Relaxed structures: FeMg6Ge2

Biaxial strain was applied to FeMg6Ge2 in the (11-20) plane. Positive strain is tensile. Indices refer to the conventional cell of the ordered crystal (P-62m). The atoms and the rest of the lattice relaxed, so that the only stress is the imposed one.

FeMg6Ge2 (P-62m), spin-polarized, unstable to distortion according to a learned potential, relaxed in r2SCAN:
{"group": "P-62m", "cell": {"a": 7.851, "c": 3.151}, "sites": [["Fe", "1a", 0, 0, 0], ["Ge", "2d", "1/3", "2/3", 0.5], ["Mg", "3f", 0, 0.3684, 0], ["Mg", "3g", 0, 0.7204, 0.5]]}

FeMg6Ge2 (P-62m), spin-polarized, unstable to distortion according to a learned potential, relaxed in PBEsol:
{"group": "P-62m", "cell": {"a": 7.802, "c": 3.127}, "sites": [["Fe", "1a", 0, 0, 0], ["Ge", "2d", "1/3", "2/3", 0.5], ["Mg", "3f", 0, 0.3682, 0], ["Mg", "3g", 0, 0.7257, 0.5]]}

FeMg6Ge2 (P-62m), -1.5% biaxial strain in the (11-20) plane, spin-polarized, relaxed in r2SCAN:
{"group": "Amm2", "cell": {"a": 3.105, "b": 13.392, "c": 7.922}, "sites": [["Fe", "2a", 0, 0, 0.0027], ["Ge", "4e", 0.5, 0.1668, 0.5005], ["Mg", "2a", 0, 0, 0.6291], ["Mg", "2b", 0.5, 0, 0.2819], ["Mg", "4d", 0, 0.1842, 0.1834], ["Mg", "4e", 0.5, 0.1403, 0.8593]]}

FeMg6Ge2 (P-62m), -1.5% biaxial strain in the (11-20) plane, spin-polarized, relaxed in PBEsol:
{"group": "Amm2", "cell": {"a": 3.08, "b": 13.31, "c": 7.857}, "sites": [["Fe", "2a", 0, 0, 0.0019], ["Ge", "4e", 0.5, 0.1666, 0.4998], ["Mg", "2a", 0, 0, 0.632], ["Mg", "2b", 0.5, 0, 0.2761], ["Mg", "4d", 0, 0.1842, 0.1826], ["Mg", "4e", 0.5, 0.1377, 0.8627]]}

FeMg6Ge2 (P-62m), -3% biaxial strain in the (11-20) plane, spin-polarized, relaxed in r2SCAN:
{"group": "Amm2", "cell": {"a": 3.057, "b": 13.188, "c": 7.985}, "sites": [["Fe", "2a", 0, 0, 0.0046], ["Ge", "4e", 0.5, 0.1665, 0.5002], ["Mg", "2a", 0, 0, 0.6295], ["Mg", "2b", 0.5, 0, 0.2833], ["Mg", "4d", 0, 0.1846, 0.1816], ["Mg", "4e", 0.5, 0.1406, 0.8594]]}

FeMg6Ge2 (P-62m), -3% biaxial strain in the (11-20) plane, spin-polarized, relaxed in PBEsol:
{"group": "Amm2", "cell": {"a": 3.033, "b": 13.107, "c": 7.916}, "sites": [["Fe", "2a", 0, 0, 0.004], ["Ge", "4e", 0.5, 0.1665, 0.4994], ["Mg", "2a", 0, 0, 0.632], ["Mg", "2b", 0.5, 0, 0.2781], ["Mg", "4d", 0, 0.1844, 0.1811], ["Mg", "4e", 0.5, 0.1381, 0.8624]]}

FeMg6Ge2 (P-62m), -4.5% biaxial strain in the (11-20) plane, spin-polarized, relaxed in r2SCAN:
{"group": "Amm2", "cell": {"a": 3.01, "b": 12.984, "c": 8.085}, "sites": [["Fe", "2a", 0, 0, 0.0076], ["Ge", "4e", 0.5, 0.1664, 0.4998], ["Mg", "2a", 0, 0, 0.6293], ["Mg", "2b", 0.5, 0, 0.2856], ["Mg", "4d", 0, 0.1851, 0.1797], ["Mg", "4e", 0.5, 0.1407, 0.8593]]}

FeMg6Ge2 (P-62m), -4.5% biaxial strain in the (11-20) plane, spin-polarized, relaxed in PBEsol:
{"group": "Amm2", "cell": {"a": 2.987, "b": 12.905, "c": 7.994}, "sites": [["Fe", "2a", 0, 0, 0.007], ["Ge", "4e", 0.5, 0.1664, 0.4989], ["Mg", "2a", 0, 0, 0.6313], ["Mg", "2b", 0.5, 0, 0.2803], ["Mg", "4d", 0, 0.1848, 0.1794], ["Mg", "4e", 0.5, 0.1381, 0.8624]]}

FeMg6Ge2 (P-62m), -4.5% biaxial strain in the (11-20) plane, other dimensions held, spin-polarized, relaxed in r2SCAN:
{"group": "Amm2", "cell": {"a": 3.01, "b": 12.984, "c": 7.85}, "sites": [["Fe", "2a", 0, 0, 0.0034], ["Ge", "4e", 0.5, 0.1662, 0.4992], ["Mg", "2a", 0, 0, 0.6331], ["Mg", "2b", 0.5, 0, 0.2834], ["Mg", "4d", 0, 0.1851, 0.1812], ["Mg", "4e", 0.5, 0.1408, 0.8596]]}

FeMg6Ge2 (P-62m), -4.5% biaxial strain in the (11-20) plane, other dimensions held, spin-polarized, relaxed in PBEsol:
{"group": "Amm2", "cell": {"a": 2.987, "b": 12.905, "c": 7.801}, "sites": [["Fe", "2a", 0, 0, 0.004], ["Ge", "4e", 0.5, 0.1665, 0.4993], ["Mg", "2a", 0, 0, 0.6324], ["Mg", "2b", 0.5, 0, 0.2793], ["Mg", "4d", 0, 0.1843, 0.1812], ["Mg", "4e", 0.5, 0.1386, 0.8617]]}
